Relaxed structures: WAl12

In WAl12, one W atom in 4 was replaced by Mo or Ta. All runs used one cell of 52 atoms, in which the atoms and the lattice relaxed.

Mo substituting for W in WAl12 (Im-3), 1 in 4, relaxed in PBE (GPAW):
{"group": "Fm-3", "cell": {"a": 15.181}, "sites": [["Al", "48h", 0, 0.0929, 0.1543], ["Al", "48h", 0, 0.0932, 0.3457], ["Al", "96i", 0.0957, 0.2499, 0.1569], ["Mo", "4a", 0, 0, 0], ["W", "4b", 0, 0, 0.5], ["W", "8c", 0.25, 0.25, 0.25]]}

Ta substituting for W in WAl12 (Im-3), 1 in 4, relaxed in PBE (GPAW):
{"group": "Fm-3", "cell": {"a": 15.22}, "sites": [["Al", "48h", 0, 0.0926, 0.3455], ["Al", "48h", 0, 0.0935, 0.1554], ["Al", "96i", 0.096, 0.2496, 0.343], ["Ta", "4a", 0, 0, 0], ["W", "4b", 0, 0, 0.5], ["W", "8c", 0.25, 0.25, 0.25]]}
